Relaxed structures: IrGeSe

Films of IrGeSe were cut with (001) or (100) faces. Each has the bulk's composition, and bare surfaces. Indices refer to the conventional cell of the ordered crystal (P21). The in-plane lattice was held at the bulk's, and all atoms relaxed.

IrGeSe (P21), relaxed in PBEsol:
{"group": "P2_1", "cell": {"a": 6.127, "b": 6.1, "c": 6.24, "beta": 114.06}, "sites": [["Ge", "2a", 0.1474, 0.4999, 0.1314], ["Ge", "2a", 0.3459, 0.9951, 0.4298], ["Ir", "2a", 0.2691, 0.6394, 0.5462], ["Ir", "2a", 0.2786, 0.1416, 0.0449], ["Se", "2a", 0.1551, 0.2565, 0.6261], ["Se", "2a", 0.3356, 0.7616, 0.9409]]}

The (001) surface of IrGeSe (P21), 14.2 Å film, relaxed in r2SCAN:
30
Lattice="6.1293 -0.0006 0 -0.0012 6.1644 0 0 0 25.8321" pbc="T T F"
Se 4.63 1.965 6.476
Ge 6.045 5.024 7.027
Ir 0.774 2.874 7.132
Ge 3.035 3.668 7.525
Ir 3.974 5.989 7.514
Se 1.591 0.637 7.783
Ge 6.115 3.133 9.42
Se 4.666 0.355 9.71
Ir 3.932 4.184 9.819
Ir 0.869 0.987 10.292
Se 1.613 4.823 10.401
Ge 3.074 2.01 10.771
Se 4.64 4.475 12.218
Ge 6.126 1.526 12.509
Ir 0.882 5.404 12.666
Ir 3.948 2.277 13.166
Ge 3.061 6.154 13.324
Se 1.576 3.205 13.612
Ge 0.009 5.672 15.061
Se 4.679 2.86 15.431
Ir 3.935 0.532 15.541
Ir 0.868 3.498 16.012
Se 1.602 1.163 16.122
Ge 3.05 4.549 16.412
Se 4.656 0.881 18.05
Ir 0.91 1.693 18.318
Ge 6.1 4.014 18.306
Ir 3.839 4.809 18.699
Ge 2.982 2.658 18.805
Se 1.567 5.717 19.356

The (001) surface of IrGeSe (P21), 14.2 Å film, relaxed in PBEsol:
30
Lattice="6.1002 0 0 -0.0006 6.1267 0 0 0 25.8321" pbc="T T F"
Se 4.625 1.93 6.521
Ge 6.012 4.97 7.068
Ir 0.769 2.817 7.154
Ge 3.016 3.636 7.542
Ir 3.945 5.948 7.555
Se 1.592 0.616 7.834
Ge 6.075 3.089 9.434
Se 4.65 0.356 9.744
Ir 3.915 4.158 9.832
Ir 0.868 0.961 10.31
Se 1.612 4.772 10.401
Ge 3.051 2.003 10.798
Se 4.63 4.45 12.213
Ge 6.093 1.515 12.523
Ir 0.871 5.353 12.653
Ir 3.922 2.283 13.179
Ge 3.043 6.121 13.309
Se 1.581 3.185 13.618
Ge 0 5.633 15.034
Se 4.662 2.864 15.431
Ir 3.918 0.548 15.522
Ir 0.865 3.477 16
Se 1.6 1.153 16.087
Ge 3.025 4.547 16.398
Se 4.643 0.893 17.998
Ir 0.896 1.687 18.276
Ge 6.066 3.999 18.29
Ir 3.82 4.818 18.678
Ge 2.962 2.665 18.764
Se 1.575 5.706 19.311

The (100) surface of IrGeSe (P21), 11.2 Å film, relaxed in r2SCAN:
24
Lattice="6.2681 0.0001 0 -0.0001 6.1293 0 0 0 22.5409" pbc="T T F"
Se 2.883 1.579 6.431
Ge 5.909 3.038 6.883
Ir 3.748 3.852 7.194
Ir 0.654 0.923 7.276
Se 1.453 4.692 7.3
Ge 4.571 6.09 7.513
Se 1.33 1.616 9.423
Ge 4.322 3.05 9.397
Ir 5.278 0.868 9.729
Ir 2.11 3.921 9.763
Se 6.055 4.63 10.392
Ge 3.004 6.128 10.425
Se 5.235 1.566 12.149
Ge 2.017 3.063 12.115
Ir 2.911 0.857 12.777
Ir 6.011 3.933 12.811
Se 3.691 4.68 13.117
Ge 0.699 6.115 13.144
Ge 0.449 3.025 15.028
Se 3.568 1.627 15.241
Ir 1.273 0.788 15.347
Ir 4.367 3.988 15.264
Ge 5.38 6.103 15.658
Se 2.138 4.644 16.11

The (100) surface of IrGeSe (P21), 11.2 Å film, relaxed in PBEsol:
24
Lattice="6.2405 0.0001 0 -0.0001 6.1002 0 0 0 22.5409" pbc="T T F"
Se 2.827 1.589 6.494
Ge 5.827 3.002 6.908
Ir 3.664 3.831 7.239
Ir 0.619 0.906 7.31
Se 1.398 4.674 7.362
Ge 4.535 6.056 7.519
Se 1.337 1.615 9.444
Ge 4.309 3.028 9.42
Ir 2.091 3.917 9.747
Ir 5.271 0.856 9.751
Ge 3.003 0 10.434
Se 6.037 4.622 10.399
Se 5.202 1.572 12.142
Ge 1.996 3.05 12.106
Ir 2.908 0.867 12.794
Ir 5.968 3.906 12.79
Se 3.662 4.666 13.097
Ge 0.69 6.078 13.121
Ge 0.463 3.005 15.022
Se 3.601 1.624 15.179
Ir 4.38 3.956 15.231
Ir 1.335 0.78 15.302
Ge 5.413 6.052 15.633
Se 2.171 4.639 16.047
